Relaxed structures: BN

A uniaxial stress strained BN along [11-20]. Positive strain is tensile. The atoms and the rest of the lattice relaxed, so that the only stress is the imposed one.

BN (P63/mmc), +3% uniaxial strain along [11-20], relaxed in rev-vdW-DF2 (VASP):
{"group": "Cmcm", "cell": {"a": 2.585, "b": 4.32, "c": 6.561}, "sites": [["B", "4c", 0, 0.0073, 0.75], ["N", "4c", 0, 0.3282, 0.25]]}

BN (P63/mmc), +3% uniaxial strain along [11-20], other dimensions held, relaxed in rev-vdW-DF2 (VASP):
{"group": "Cmcm", "cell": {"a": 2.585, "b": 4.347, "c": 6.548}, "sites": [["B", "4c", 0, 0.0033, 0.75], ["N", "4c", 0, 0.3318, 0.25]]}
